Cubic SmGdB12 from first principles

SmGdB12 was derived from SmB6 (Pm-3m) by replacing 50% of the Sm by Gd in an ordered pattern.

We optimised the atoms and lattice with plane-wave PBEsol in VASP, keeping the symmetry. For comparison we relaxed it with the machine-learned potential PET-OMat-S.

Computing times, on virtual CPUs of a shared server
Method | k-points | One run
PBEsol (VASP) | 8×8×8 | 9 min on 16 CPUs
PET-OMat-S | n/a | under 1 s on 1 CPU
One run is the wall time to compute the 14-atom cell from scratch, at fixed geometry with those k-points, plus any analysis of its bands, orbitals and charges, which differs between methods.

The density of states is a broadened average over interpolated bands, and can be 20% or more from the value at the Fermi level itself. PBEsol: Without U the 4f levels lie too near the Fermi level. The spins were started parallel, and another order may lie lower.

{"space_group": "Fm-3m (No. 225)", "abc_angstrom": [8.206, 8.206, 8.206], "angles": [90, 90, 90], "sites": [["B", "48g", 0.0997, 0.25, 0.25], ["Gd", "4a", 0, 0, 0], ["Sm", "4b", 0, 0, 0.5]]}

Property | PBEsol | PET-OMat-S
Formation energy (eV/atom) | −0.479 | −0.449
Spin moment per atom (μB) | 0.90 | n/a
Volume per atom (Å³) | 9.87 | 9.95
Bulk modulus (GPa) | n/a | 165
Density of states within 0.4 eV of E_F (states/eV per atom) | 0.84 | n/a

It has no band gap in PBEsol, and the states at the Fermi level are mainly Sm f and Gd f. Local-orbital PBE in the program PySCF disagrees on the density of states within 0.4 eV of E_F, giving 0.16 states/eV per atom.

At 0 K, PET-OMat-S finds it unstable, with imaginary vibration at the zone centre (down to 62i cm⁻¹).